Relaxed structures: In

Films of In with (001) faces were cut to different thicknesses. Each has the bulk's composition, and bare surfaces. The in-plane lattice was held at the bulk's, and all atoms relaxed.

In (Cmce), relaxed in PBEsol (GPAW):
{"group": "Cmce", "cell": {"a": 5.144, "b": 8.616, "c": 5.024}, "sites": [["In", "8f", 0, 0.1561, 0.9148]]}

The (001) surface of In (Cmce), 5.1 Å film, relaxed in PBEsol (GPAW):
4
Lattice="5.0161 0.0019 0 -2.3799 4.4155 0 0 0 16.3792" pbc="T T F"
In 3.803 0.726 6.876
In -1.167 3.692 6.877
In 2.531 1.485 9.503
In 0.105 2.933 9.503

The (001) surface of In (Cmce), 7.6 Å film, relaxed in PBEsol (GPAW):
6
Lattice="5.0161 0.0019 0 -2.3799 4.4155 0 0 0 18.9047" pbc="T T F"
In 2.452 1.532 6.858
In 4.946 0.043 7.679
In 0.045 2.968 8.775
In 2.591 1.449 10.13
In -2.31 4.374 11.226
In 0.184 2.885 12.047

The (001) surface of In (Cmce), 10.1 Å film, relaxed in PBEsol (GPAW):
8
Lattice="5.0161 0.0019 0 -2.3799 4.4155 0 0 0 21.4302" pbc="T T F"
In 3.215 1.076 6.763
In -1.752 4.041 7.631
In 0.712 2.57 8.778
In 3.097 1.147 9.934
In -0.601 3.354 11.496
In 4.41 0.363 12.652
In 1.946 1.834 13.8
In -0.483 3.283 14.667

The (001) surface of In (Cmce), 12.6 Å film, relaxed in PBEsol (GPAW):
10
Lattice="5.0161 0.0019 0 -2.3799 4.4155 0 0 0 23.9556" pbc="T T F"
In 3.291 1.031 6.9
In -1.639 3.974 7.196
In 0.503 2.695 8.921
In 2.859 1.289 9.882
In -1.273 3.755 11.343
In 3.91 0.662 12.612
In -0.223 3.128 14.074
In 2.133 1.722 15.035
In 4.276 0.444 16.76
In -0.655 3.386 17.055
